Crystal record: CoPdNi (C2/m)

The starting structure is a calculated one from the Alexandria database (agm003603781).

Method
We optimised the atoms and lattice with plane-wave r2SCAN in our DFT code, keeping the symmetry. We then ran the hybrid HSE06 (our DFT code) and LDA+SOC (VASP) on the result. For comparison we relaxed it with PBEsol (our DFT code).

Computing times, on virtual CPUs of a shared AMD EPYC server
Method | k-points | One run
r2SCAN (our DFT code) | 15×8×15 | 90 s on 6 CPUs
r2SCAN (VASP) | 15×8×15 | not given
PBEsol (our DFT code) | 15×8×15 | 2.8 min on 2 CPUs
LDA+SOC (VASP) | 15×8×15 | not given
r2SCAN-L (VASP) | 15×8×15 | not given
r2SCAN+rVV10 (our DFT code) | 15×8×15 | 68 s on 4 CPUs
HSE06 (our DFT code) | 14×8×14 | 2.7 min on 16 CPUs
HISS (our DFT code) | 14×8×14 | 3.1 min on 16 CPUs
PBEsol+DMFT (w2dynamics) | 14×8×14 | not given
One run is the wall time to compute the 6-atom cell from scratch, at fixed geometry with those k-points, plus any analysis of its bands, orbitals and charges, which differs between methods. DMFT's k-points and times are for primitive cells, which can have fewer atoms, and one run covers its bands and all the iterations of its loop.

r2SCAN tends to overstate a metal's moments. HSE06 tends to make a metal's bands too wide and its moments too large, so a GGA is often nearer to measurement. The density of states is a broadened average over interpolated bands, and can be 20% or more from the value at the Fermi level itself. Bulk CoPdNi was computed with parallel spins. At its relaxed geometry under PBEsol, the lower of two antiparallel starts ends about 35 meV per magnetic atom higher, and no other order was tried.

Properties
Property | Method and value
Formation energy (eV/atom) | r2SCAN gives 0.013, PBEsol gives 0.030
Spin moment per atom (μB) | r2SCAN gives 1.02, HSE06 gives 1.07, PBEsol gives 0.94, LDA+SOC gives 0.92
Volume per atom (Å³) | r2SCAN gives 12.22, PBEsol gives 11.95
Bulk modulus (GPa) | PBEsol gives 217
Density of states at E_F (states/eV per atom) | r2SCAN gives 0.79, HSE06 gives 0.31, PBEsol gives 0.94, LDA+SOC gives 1.04
Shear modulus (GPa) | PBEsol gives 94
Debye temperature from elasticity (K) | PBEsol gives 439
Highest phonon at Γ (cm⁻¹) | PBEsol gives 292

It has no band gap in r2SCAN, and the states at the Fermi level are mainly Co d and Ni d. It has none in HSE06 or HISS either. The force field EAM disagrees on the shear modulus, giving 49 GPa. Dynamical mean-field theory (PBEsol+DMFT in w2dynamics; U = 7.3 eV and J = 0.88 eV on Co d; U = 8.5 eV and J = 0.93 eV on Ni d; U = 5.1 eV and J = 0.7 eV on Pd d) describes the paramagnet at 600 K. Such results depend on U and J. The paramagnet is a metal whose quasiparticles are damped, so its mass enhancement is rough. It has a mass enhancement of 3.6 and unscreened d moments of up to 1.5 μB.

Stability
At 0 K, PBEsol finds no imaginary vibration at the zone centre.

Structure
{"space_group": "C2/m (No. 12)", "abc_angstrom": [11.074, 2.605, 5.238], "angles": [90, 104.03, 90], "sites": [["Co", "4i", 0.0004, 0, 0.2186], ["Ni", "4i", 0.6649, 0, 0.0805], ["Pd", "4i", 0.3431, 0, 0.4165]]}